Relaxed structures: Zr4CrCN4

In Zr4CrCN4, every Cr atom was replaced by Al or Mo. Each began in the structure of Zr4CrCN4, and the atoms and the lattice relaxed within its symmetry.

Zr4AlCN4 (Imm2), held on the lattice of Zr4CrCN4, relaxed in PBEsol (VASP):
{"group": "Imm2", "cell": {"a": 3.184, "b": 4.538, "c": 15.788}, "sites": [["Al", "2b", 0, 0.5, 0.2036], ["C", "2a", 0, 0, 0.7918], ["N", "2a", 0, 0, 0.0009], ["N", "2a", 0, 0, 0.1981], ["N", "2a", 0, 0, 0.3996], ["N", "2a", 0, 0, 0.6086], ["Zr", "2b", 0, 0.5, 0.3979], ["Zr", "2b", 0, 0.5, 0.6013], ["Zr", "2b", 0, 0.5, 0.7983], ["Zr", "2b", 0, 0.5, 0]]}
